Relaxed structures: MnFe2Ni8

A uniaxial stress strained MnFe2Ni8 along [100]. Positive strain is tensile. Indices refer to the conventional cell of the ordered crystal (C2/m). The atoms and the rest of the lattice relaxed, so that the only stress is the imposed one.

MnFe2Ni8 (C2/m), +1.2% uniaxial strain along [100], spin-polarized, relaxed in PBEsol (VASP):
{"group": "C2/m", "cell": {"a": 12.745, "b": 3.479, "c": 5.538, "beta": 105.4}, "sites": [["Fe", "4i", 0.2263, 0.5, 0.6439], ["Mn", "2a", 0, 0, 0], ["Ni", "4i", 0.0453, 0.5, 0.7231], ["Ni", "4i", 0.0922, 0, 0.4555], ["Ni", "4i", 0.1383, 0.5, 0.1846], ["Ni", "4i", 0.182, 0, 0.9097]]}

MnFe2Ni8 (C2/m), +2.4% uniaxial strain along [100], spin-polarized, relaxed in PBEsol (VASP):
{"group": "C2/m", "cell": {"a": 12.896, "b": 3.453, "c": 5.541, "beta": 105.48}, "sites": [["Fe", "4i", 0.2261, 0.5, 0.6436], ["Mn", "2a", 0, 0, 0], ["Ni", "4i", 0.0454, 0.5, 0.7231], ["Ni", "4i", 0.0922, 0, 0.4555], ["Ni", "4i", 0.1384, 0.5, 0.1844], ["Ni", "4i", 0.1819, 0, 0.9096]]}

MnFe2Ni8 (C2/m), +3.6% uniaxial strain along [100], spin-polarized, relaxed in PBEsol (VASP):
{"group": "C2/m", "cell": {"a": 13.047, "b": 3.426, "c": 5.548, "beta": 105.64}, "sites": [["Fe", "4i", 0.2259, 0.5, 0.6433], ["Mn", "2a", 0, 0, 0], ["Ni", "4i", 0.0454, 0.5, 0.7231], ["Ni", "4i", 0.0921, 0, 0.4554], ["Ni", "4i", 0.1386, 0.5, 0.1843], ["Ni", "4i", 0.1819, 0, 0.9096]]}

MnFe2Ni8 (C2/m), +3.6% uniaxial strain along [100], other dimensions held, spin-polarized, relaxed in PBEsol (VASP):
{"group": "C2/m", "cell": {"a": 13.047, "b": 3.504, "c": 5.554, "beta": 105.93}, "sites": [["Fe", "4i", 0.2259, 0.5, 0.6441], ["Mn", "2a", 0, 0, 0], ["Ni", "4i", 0.0455, 0.5, 0.7229], ["Ni", "4i", 0.0922, 0, 0.4559], ["Ni", "4i", 0.1388, 0.5, 0.1849], ["Ni", "4i", 0.1819, 0, 0.9097]]}
